Relaxed structures: YLuO3

One point defect at a time was put into YLuO3: O vacancy (site 1 of 2); O vacancy (site 2 of 2); Y vacancy. The perfect cell has 30 atoms. Its lattice was held, and the atoms relaxed.

A neutral O vacancy (site 1 of 2) in YLuO3 (R32), 30-atom cell, relaxed in PBE (VASP):
{"group": "C2", "cell": {"a": 9.952, "b": 5.746, "c": 15.107, "beta": 90.0}, "sites": [["Lu", "4c", 0.0017, 0.0008, 0.3914], ["Lu", "4c", 0.1639, 0.4998, 0.725], ["Lu", "4c", 0.1663, 0.4984, 0.9401], ["O", "2a", 0, 0.7004, 0], ["O", "4c", 0.0204, 0.3532, 0.8331], ["O", "4c", 0.0221, 0.6504, 0.3329], ["O", "4c", 0.1432, 0.8587, 0.5008], ["O", "4c", 0.1495, 0.1474, 0.9999], ["O", "4c", 0.1647, 0.7878, 0.833], ["O", "4c", 0.1691, 0.2021, 0.3342], ["O", "4c", 0.1817, 0.1455, 0.6682], ["O", "4c", 0.1895, 0.8548, 0.1671], ["Y", "4c", 0.0011, 0.9984, 0.1082], ["Y", "4c", 0.1684, 0.4983, 0.2243], ["Y", "4c", 0.1715, 0.5092, 0.4406]]}

A neutral O vacancy (site 2 of 2) in YLuO3 (R32), 30-atom cell, relaxed in PBE (VASP):
{"group": "C2", "cell": {"a": 9.952, "b": 5.746, "c": 15.107, "beta": 90.0}, "sites": [["Lu", "4c", 0.001, 0.3351, 0.1072], ["Lu", "4c", 0.1683, 0.8352, 0.2253], ["Lu", "4c", 0.1716, 0.8239, 0.4399], ["O", "2a", 0, 0.6252, 0], ["O", "4c", 0.0164, 0.9844, 0.833], ["O", "4c", 0.0261, 0.6872, 0.3326], ["O", "4c", 0.1454, 0.1902, 0.9998], ["O", "4c", 0.1472, 0.4771, 0.5005], ["O", "4c", 0.1649, 0.5375, 0.8329], ["O", "4c", 0.1688, 0.1227, 0.3342], ["O", "4c", 0.1854, 0.4827, 0.1671], ["O", "4c", 0.1858, 0.1912, 0.6678], ["Y", "4c", 0.0018, 0.3339, 0.39], ["Y", "4c", 0.1642, 0.8335, 0.7239], ["Y", "4c", 0.1663, 0.8352, 0.9409]]}

A neutral Y vacancy in YLuO3 (R32), 30-atom cell, spin-polarized, relaxed in PBE (VASP):
29
Lattice="2.873 4.9761 0 5.7459 0 0 0 0 -15.1066" pbc="T T T"
O 4.705 4.893 -14.993
O 4.719 1.518 -14.859
O 1.978 3.148 -14.78
Lu 5.683 3.247 -14.074
Y 2.853 4.916 -13.695
O 6.525 1.799 -12.498
O 4.078 3.382 -12.478
O 6.622 4.705 -12.504
Y 2.892 1.654 -11.775
Lu 5.748 3.338 -10.921
O 2.031 0.196 -10.056
O 4.573 1.674 -10.073
O 2.02 3.141 -10.064
Lu 5.743 0.016 -9.229
Y 2.862 1.687 -8.479
O 4.074 0.036 -7.582
O 6.566 1.473 -7.59
O 3.688 3.566 -7.58
Y 5.733 3.35 -6.739
Lu 5.723 0.043 -5.987
O 4.905 1.898 -5.094
O 7.426 3.373 -5.105
O 4.851 4.831 -5.089
Lu 2.856 1.687 -4.28
Y 5.737 3.406 -3.456
O 3.554 0.314 -2.646
O 1.447 2.05 -2.553
O 3.785 2.747 -2.546
Lu 2.871 1.523 -0.858
